BaMgCaFeO6 (F-43m)

BaMgCaFeO6 was built from BaSrCaFeO6 (F-43m) by replacing Sr by Mg.

Method
r2SCAN: meta-GGA DFT (our DFT code), gave the structure
HSE06: hybrid DFT (our DFT code), relaxed for itself

Computing times, on virtual CPUs of a shared AMD EPYC server
Method | k-points | One run
r2SCAN (our DFT code) | 7×7×7 | 76 s on 1 CPU
SCAN (VASP) | 7×7×7 | not given
r2SCAN-L (VASP) | 7×7×7 | not given
sX-LDA (VASP) | 4×4×4 | not given
HSE06 (our DFT code) | 7×7×7 | 83 s on 16 CPUs
PBEsol+DMFT (w2dynamics) | 12×12×12 | not given
One run is the wall time to compute the 10-atom cell from scratch, at fixed geometry with those k-points, plus any analysis of its bands, orbitals and charges, which differs between methods. DMFT's k-points and times are for primitive cells, which can have fewer atoms, and one run covers its bands and all the iterations of its loop.

HSE06 tends to make a metal's bands too wide and its moments too large, so a GGA is often nearer to measurement. The density of states is a broadened average over interpolated bands, and can be 20% or more from the value at the Fermi level itself. Bulk BaMgCaFeO6 was computed with parallel spins. At its relaxed geometry under PBEsol, the lower of two antiparallel starts ends about 35 meV per magnetic atom higher, and no other order was tried.

Structure
The crystal is cubic (F-43m). Its primitive cell in JSON:
{"lattice_angstrom": [[0.0, 4.0229, 4.0229], [4.0229, 0.0, 4.0229], [4.0229, 4.0229, 0.0]], "species": ["O", "O", "O", "O", "O", "O", "Ca", "Fe", "Mg", "Ba"], "fractional": [[0.4759, 0.0241, 0.0241], [0.4759, 0.4759, 0.0241], [0.0241, 0.4759, 0.4759], [0.0241, 0.0241, 0.4759], [0.0241, 0.4759, 0.0241], [0.4759, 0.0241, 0.4759], [0.75, 0.75, 0.75], [0.25, 0.25, 0.25], [0.5, 0.5, 0.5], [0.0, 0.0, 0.0]]}

Stability
At 0 K, r2SCAN finds it unstable, with imaginary vibration at the zone centre (down to 225i cm⁻¹).

Properties
Formation energy (eV/atom): r2SCAN gives −1.969, HSE06 gives −1.658
Spin moment per atom (μB): r2SCAN gives 0.40, HSE06 gives 0.40
Volume per atom (Å³): r2SCAN gives 13.02, HSE06 gives 12.94
Density of states at E_F (states/eV per atom): r2SCAN gives 0.35, HSE06 gives 0.26

It has no band gap in r2SCAN, and the states at the Fermi level are mainly O p. It has none in HSE06 either. Local-orbital PBEsol in the program CP2K has no result, as it failed a test of convergence. Dynamical mean-field theory (PBEsol+DMFT in w2dynamics; U = 7.2 eV and J = 0.82 eV on Fe d; a static U of 8 eV on O p) describes the paramagnet at 600 K. Such results depend on U and J, and some true Mott insulators stay metals. The paramagnet is a metal whose quasiparticles are damped, so its mass enhancement is rough. It has a mass enhancement of 1.5 and unscreened d moments of up to 2.6 μB.